Relaxed structures: Hf4TiCN4

One point defect at a time was put into Hf4TiCN4: N vacancy; C-on-N antisite; C interstitial. The perfect cell has 30 atoms. Its lattice was held, and the atoms relaxed.

A neutral N vacancy in Hf4TiCN4 (I4/m), 30-atom cell, relaxed in r2SCAN:
29
Lattice="7.1429 0 0 0 7.1429 0 3.5714 -3.5714 6.7101" pbc="T T T"
C 7.136 0.005 0
Hf 5.062 0.682 0
Hf 0.689 2.132 0
N 5.723 2.839 0
Ti 3.606 3.676 0
N 1.437 4.288 0
Hf 6.434 5.028 0
N 4.29 5.71 0
Hf 2.098 6.398 0
N 2.132 -0.73 2.243
N 5.006 0.711 2.232
N 7.852 2.149 2.235
Hf 5.673 2.845 2.242
C 3.573 3.565 2.221
Hf 1.471 4.283 2.238
N 6.422 5 2.239
Hf 4.276 5.694 2.247
Ti 7.151 0.017 2.261
Hf 2.85 1.439 2.283
Hf 6.422 -2.133 4.427
Ti 3.58 3.588 4.449
N 4.28 -1.423 4.475
Hf 9.245 -0.727 4.468
C 7.145 -0.006 4.489
Hf 5.043 0.711 4.472
N 2.851 1.429 4.471
Hf 7.848 2.122 4.463
N 5.703 2.841 4.467
N 8.577 4.282 4.478

A neutral N vacancy in Hf4TiCN4 (I4/m), 30-atom cell, relaxed in PBEsol:
29
Lattice="7.095 0 0 0 7.095 0 3.5475 -3.5475 6.6781" pbc="T T T"
C 7.092 0.008 0
Hf 5.026 0.677 0
Hf 0.672 2.131 0
N 5.668 2.821 0
Ti 3.594 3.659 0
N 1.444 4.252 0
Hf 6.385 4.985 0
N 4.256 5.669 0
Hf 2.085 6.341 0
N 2.107 -0.717 2.226
Ti 7.104 0.016 2.247
N 4.979 0.704 2.22
N 7.802 2.119 2.22
Hf 5.644 2.824 2.232
C 3.548 3.54 2.21
Hf 1.453 4.254 2.229
N 6.383 4.979 2.231
Hf 4.249 5.664 2.235
Hf 2.831 1.426 2.28
Hf 6.379 -2.122 4.398
Hf 9.191 -0.724 4.446
Hf 5 0.707 4.45
N 2.836 1.432 4.447
Hf 7.796 2.116 4.443
Ti 3.557 3.564 4.431
N 4.254 -1.429 4.458
C 7.095 -0.007 4.468
N 5.655 2.83 4.453
N 8.527 4.252 4.459

A neutral C-on-N antisite in Hf4TiCN4 (I4/m), 30-atom cell, relaxed in r2SCAN:
30
Lattice="7.1429 0 0 0 7.1429 0 3.5714 -3.5714 6.7101" pbc="T T T"
Hf 5.016 0.728 0
C 2.863 1.447 0
Hf 0.722 2.1 0
N 5.716 2.864 0
Ti 3.541 3.516 0
N 1.42 4.297 0
Hf 6.441 5.042 0
N 4.306 5.702 0
Hf 2.136 6.47 0
C 7.14 7.136 0
N 2.138 -0.737 2.25
Ti 7.141 0.006 2.219
Hf 2.864 1.455 2.229
Hf 5.676 2.862 2.227
Hf 1.466 4.276 2.228
N 6.415 4.998 2.227
Hf 4.277 5.684 2.226
N 5.012 0.719 2.253
N 7.857 2.151 2.251
C 3.574 3.579 2.25
Hf 6.435 -2.117 4.482
N 4.285 -1.42 4.459
Hf 9.248 -0.709 4.483
C 7.146 0.008 4.46
Hf 5.037 0.704 4.482
N 2.843 1.426 4.484
Hf 7.849 2.113 4.484
N 5.71 2.834 4.46
Ti 3.57 3.577 4.491
N 8.583 4.29 4.457

A neutral C-on-N antisite in Hf4TiCN4 (I4/m), 30-atom cell, relaxed in PBEsol:
30
Lattice="7.095 0 0 0 7.095 0 3.5475 -3.5475 6.6781" pbc="T T T"
Hf 4.981 0.723 0
C 2.846 1.445 0
Hf 0.716 2.098 0
N 5.664 2.846 0
Ti 3.522 3.505 0
N 1.425 4.262 0
Hf 6.392 4.994 0
N 4.271 5.656 0
Hf 2.126 6.415 0
C 7.093 7.088 0
N 2.112 -0.725 2.235
Ti 7.094 0.004 2.214
N 4.988 0.711 2.238
Hf 2.841 1.438 2.224
N 7.802 2.122 2.237
Hf 5.649 2.839 2.219
C 3.55 3.554 2.236
Hf 1.445 4.251 2.22
N 6.377 4.978 2.217
Hf 4.252 5.655 2.216
N 4.255 -1.425 4.442
C 7.097 0.006 4.442
N 5.66 2.823 4.443
N 8.536 4.258 4.44
Hf 6.388 -2.11 4.455
Hf 9.196 -0.708 4.459
Hf 4.993 0.704 4.458
N 2.83 1.431 4.461
Hf 7.8 2.107 4.462
Ti 3.547 3.551 4.464

A neutral C interstitial in Hf4TiCN4 (I4/m), 30-atom cell, relaxed in r2SCAN:
{"group": "I4/m", "cell": {"a": 7.143, "c": 13.42}, "sites": [["C", "4e", 0, 0, 0.0491], ["C", "4e", 0, 0, 0.341], ["Hf", "8h", 0.0991, 0.294, 0], ["Hf", "16i", 0.1026, 0.2977, 0.3345], ["N", "8h", 0.0994, 0.3025, 0.5], ["N", "16i", 0.1021, 0.3056, 0.17], ["Ti", "2b", 0, 0, 0.5], ["Ti", "4e", 0, 0, 0.1867]]}

A neutral C interstitial in Hf4TiCN4 (I4/m), 30-atom cell, relaxed in PBEsol:
{"group": "I4/m", "cell": {"a": 7.095, "c": 13.356}, "sites": [["C", "4e", 0, 0, 0.0492], ["C", "4e", 0, 0, 0.3417], ["Hf", "8h", 0.0998, 0.2959, 0], ["Hf", "16i", 0.1024, 0.2988, 0.3346], ["N", "8h", 0.0991, 0.3007, 0.5], ["N", "16i", 0.1016, 0.3031, 0.1701], ["Ti", "2b", 0, 0, 0.5], ["Ti", "4e", 0, 0, 0.1875]]}
